Computed properties of CdSn4S5 (I4)

CdSn4S5 was derived from CdSn4Te5 (I4) by replacing Te by S.

The geometry is from PBEsol (our DFT code, 420 eV cutoff) under symmetry constraints. Single-point runs followed with the hybrid HSE06 (VASP). Values from the machine-learned potential SevenNet-l3i5 follow a separate relaxation.

Computing times, on virtual CPUs of a shared AMD EPYC server
Method | k-points | One run
PBEsol (our DFT code) | 5×5×5 | 35 s on 1 CPU
r2SCAN (our DFT code) | 5×5×5 | 51 s on 1 CPU
HSE06 (VASP) | 6×6×6 | not given
SevenNet-l3i5 | n/a | under 1 s on 1 CPU
One run is the wall time to compute the 10-atom cell from scratch, at fixed geometry with those k-points, plus any analysis of its bands, orbitals and charges, which differs between methods. HSE06 (VASP) takes its exact exchange from every second k-point along each axis.

The relaxed crystal lies within 0.1 Å of the higher symmetry I4/m. In a test of crystals so near a higher symmetry, about one in twenty had stopped over 1 meV per atom short of its minimum. The formation energy's elemental references include the S8 molecule. A review of the runs doubts the band gap from r2SCAN (our DFT code), as this method may have relaxed the cell to another structure than the given one.

Property | PBEsol | HSE06 | SevenNet-l3i5
Band gap (eV) | 0.10 | 0.51 | n/a
Formation energy (eV/atom) | −0.477 | n/a | −0.436
Volume per atom (Å³) | 23.04 | n/a | 24.67
Bulk modulus (GPa) | 56 | n/a | 37

The PBEsol gap is so narrow that the bands may be crossed or inverted. r2SCAN in our DFT code disagrees on the band gap, giving 0.90 eV.

At 0 K, PBEsol finds no imaginary vibration at the zone centre, though r2SCAN in our DFT code finds almost no stiffness against one strain.

The crystal is tetragonal (I4). Its primitive cell in JSON:
{"lattice_angstrom": [[-4.4895, 4.4895, 2.8577], [4.4895, -4.4895, 2.8577], [4.4895, 4.4895, -2.8577]], "species": ["Cd", "Sn", "Sn", "Sn", "Sn", "S", "S", "S", "S", "S"], "fractional": [[0.9806, 0.9806, 0.0], [0.5824, 0.7747, 0.4009], [0.1816, 0.5824, 0.8078], [0.3738, 0.1816, 0.5991], [0.7747, 0.3738, 0.1922], [0.4767, 0.4767, 0.0], [0.0745, 0.2609, 0.3833], [0.6912, 0.0745, 0.8136], [0.8776, 0.6912, 0.6167], [0.2609, 0.8776, 0.1864]]}